Ti3Ni2Pt2Bi4 (C2)

This crystal was built from Ti3Pt4Bi4 (I-42m) by replacing 50% of the Pt by Ni in an ordered pattern.

Structure relaxed by HSE06 in the program VASP. Relaxed separately: r2SCAN (VASP) and the machine-learned potential SevenNet-0+D3(BJ).

Computing times, on virtual CPUs of a shared Intel Xeon server
Method | k-points | One run
HSE06 (VASP) | 2×2×2 | 8.1 min on 16 CPUs
r2SCAN (VASP) | 5×5×5 | 4.2 min on 16 CPUs
LAK (VASP) | 5×5×5 | 8.2 min on 6 CPUs
r2SCANh (VASP) | 3×3×3 | 13 min on 16 CPUs
SevenNet-0+D3(BJ) | n/a | under 1 s on 1 CPU
One run is the wall time to compute the 11-atom cell from scratch, at fixed geometry with those k-points, plus any analysis of its bands, orbitals and charges, which differs between methods. Semilocal runs correct the energies, forces and stresses of HSE06 (VASP) for a coarse k-mesh, and a single run's time leaves them out.

The properties listed below are for a state with no moment on Ni. Spin-orbit coupling is left out of the properties listed below, though the crystal holds Bi and Pt. The HSE06 k-mesh is coarse, which can put its gap about 0.1 eV off.

The crystal is monoclinic, C2 (No. 5), with a = 13.475 Å, b = 6.172 Å, c = 6.179 Å, β = 116.5°. Its sites are Ti 2a (0, 0.000, 0), 4c (0.2497, 0.004, 0.750); Ni 4c (0.3700, 0.273, 0.099); Pt 4c (0.1313, 0.231, 0.361); Bi 2b (0, 0.972, 1/2), 2a (0, 0.517, 0), 4c (0.2271, 0.498, 0.749).

At 0 K, SevenNet-0+D3(BJ) finds no imaginary vibration at the zone centre. Its HSE06 energy of mixing from Ti3Pt4Bi4 and Ti3Ni4Bi4 in the I-42m structure is +10 meV/atom.

Property | Method and value
Band gap (eV) | HSE06 gives 0.69, r2SCAN gives 0.52
Formation energy (eV/atom) | HSE06 gives −0.513, r2SCAN gives −0.448, SevenNet-0+D3(BJ) gives −0.384
Volume per atom (Å³) | HSE06 gives 20.90, r2SCAN gives 21.25, SevenNet-0+D3(BJ) gives 20.77
Bulk modulus (GPa) | SevenNet-0+D3(BJ) gives 102
Harmonic-mean electron mass (m_e) | r2SCAN gives 0.649
Harmonic-mean hole mass (m_e) | r2SCAN gives 0.66

In HSE06 the gap is indirect; the conduction edge is mainly Ti d and Ni d. PBEsol in the program VASP disagrees on the harmonic-mean electron mass, giving 0.423 m_e. mTASK in the program VASP has no result, as it failed a test of convergence.